Relaxed structures: Ca3SiO

One point defect at a time was put into Ca3SiO: Si vacancy; Ca vacancy (11-fold site); O interstitial. The perfect cell has 30 atoms. Its lattice was held, and the atoms relaxed.

A neutral Si vacancy in Ca3SiO (Imma), 30-atom cell, spin-polarized, relaxed in PBEsol (VASP):
{"group": "Imm2", "cell": {"a": 9.322, "b": 19.776, "c": 6.614}, "sites": [["Ca", "2a", 0, 0, 0.7984], ["Ca", "2b", 0, 0.5, 0.174], ["Ca", "4d", 0, 0.1687, 0.2059], ["Ca", "4d", 0, 0.3294, 0.7956], ["Ca", "8e", 0.2175, 0.0861, 0.5075], ["Ca", "8e", 0.2271, 0.2516, 0.4955], ["Ca", "8e", 0.2316, 0.4165, 0.5001], ["O", "4c", 0.2487, 0.5, 0.2511], ["O", "8e", 0.2499, 0.1667, 0.2502], ["Si", "2a", 0, 0, 0.2544], ["Si", "4d", 0, 0.1679, 0.7521], ["Si", "4d", 0, 0.3371, 0.2507]]}

A neutral Ca vacancy (11-fold site) in Ca3SiO (Imma), 30-atom cell, relaxed in PBEsol (VASP):
{"group": "Imm2", "cell": {"a": 9.322, "b": 19.776, "c": 6.614}, "sites": [["Ca", "2a", 0, 0, 0.2486], ["Ca", "4d", 0, 0.1578, 0.7489], ["Ca", "4d", 0, 0.328, 0.2486], ["Ca", "8e", 0.2278, 0.4195, 0.5064], ["Ca", "8e", 0.228, 0.4195, 0.9911], ["Ca", "8e", 0.2499, 0.25, 0.4987], ["O", "4c", 0.2407, 0, 0.2487], ["O", "8e", 0.2463, 0.335, 0.2487], ["Si", "2a", 0, 0, 0.7487], ["Si", "2b", 0, 0.5, 0.2487], ["Si", "4d", 0, 0.1668, 0.2488], ["Si", "4d", 0, 0.3242, 0.7488]]}

A neutral O interstitial in Ca3SiO (Imma), 30-atom cell, relaxed in PBEsol (VASP):
31
Lattice="0 0 -6.6144 0 9.3218 0 9.888 4.6609 -3.3072" pbc="T T T"
Si 9.878 7.043 -9.907
O 9.103 12.791 -9.11
Ca 8.333 9.015 -8.355
Ca 5.086 9.408 -8.067
Ca 7.965 5 -7.941
Ca 9.622 11.717 -6.88
Ca 3.08 2.36 -6.731
O 3.268 4.692 -6.6
O 3.24 9.36 -6.605
O 9.848 9.36 -6.605
Si 6.563 11.679 -6.562
O 9.856 4.717 -6.531
Si 6.509 7.117 -6.54
Ca 3.444 7.033 -6.435
Ca 1.307 9.315 -5.214
Ca 5.079 4.477 -5.067
Ca 8.062 9.372 -5.072
Ca 1.757 4.68 -4.815
Ca 4.745 9.599 -4.766
Ca 8.486 4.647 -4.59
Ca 6.376 7.031 -3.461
Si 3.249 2.391 -3.258
O 6.539 4.723 -3.253
Si 3.275 6.98 -3.339
O 6.569 9.376 -3.257
Ca 0.154 2.357 -3.073
Ca 6.866 11.722 -3.034
Ca 1.867 9.131 -1.912
Ca 4.743 4.668 -1.79
Ca 1.502 4.933 -1.545
Si 0.077 6.856 -0.082
